Ba2CaRuFe2O9 (P-3m1)

This crystal was built from Ba3RuFe2O9 (P-3m1) by replacing 33.3% of the Ba by Ca in an ordered pattern.

We optimised the atoms and lattice with plane-wave r2SCAN in our DFT code, keeping the symmetry. We then ran the hybrid HSE06 (our DFT code) on the result.

Computing times, on virtual CPUs of a shared AMD EPYC server
Method | k-points | One run
r2SCAN (our DFT code) | 6×6×5 | 1.9 min on 1 CPU
r2SCAN (GPAW) | 6×6×5 | not given
OFR2 (VASP) | 6×6×5 | not given
r2SCAN+SOC (VASP) | 6×6×5 | not given
r2SCAN+rVV10 (our DFT code) | 6×6×5 | 60 s on 1 CPU
HSE06 (our DFT code) | 6×6×5 | 83 s on 12 CPUs
HSEsol (our DFT code) | 6×6×5 | 67 s on 12 CPUs
One run is the wall time to compute the 15-atom cell from scratch, at fixed geometry with those k-points, plus any analysis of its bands, orbitals and charges, which differs between methods.

A machine-learned potential finds that this structure, once disturbed, distorts and gains at least 9 meV per atom. r2SCAN tends to overstate a metal's moments. HSE06 tends to make a metal's bands too wide and its moments too large, so a GGA is often nearer to measurement. Bulk Ba2CaRuFe2O9 was computed with parallel spins. At its relaxed geometry under PBEsol, the lower of two antiparallel starts ends about 20 meV per magnetic atom higher, and no other order was tried. That test may not hold for r2SCAN, which finds much larger moments.

The crystal is trigonal (P-3m1). Its primitive cell in POSCAR format:
Ba2CaRuFe2O9
1.0
5.5744 0 0
-2.7872 4.8275 0
0 0 6.8008
O Fe Ru Ca Ba
9 2 1 1 2
Direct
0.5 0 0
0 0.5 0
0.5 0.5 0
0.1629 0.8371 0.6742
0.8371 0.1629 0.3258
0.1629 0.3257 0.6742
0.8371 0.6743 0.3258
0.6743 0.8371 0.6742
0.3257 0.1629 0.3258
0.3333 0.6667 0.8435
0.6667 0.3333 0.1565
0 0 0.5
0 0 0
0.3333 0.6667 0.3327
0.6667 0.3333 0.6673

Method | Formation energy (eV/atom) | Spin moment per atom (μB) | Volume per atom (Å³)
r2SCAN | −2.156 | 0.78 | 12.20
HSE06 | n/a | 0.80 | n/a

It has no band gap in r2SCAN, and the states at the Fermi level are mainly Fe d and O p. It has none in HSE06 or HSEsol either. Local-orbital PBEsol in the program CP2K has no result, as it didn't converge within the allowed steps. PBEsol+DMFT in the program w2dynamics has no result, as it moved more charge than its fixed density allows.

At 0 K, PBEsol in our DFT code finds no imaginary vibration at the zone centre, though the machine-learned potential SevenNet-0 finds it unstable, with imaginary vibration at the zone centre (down to 134i cm⁻¹).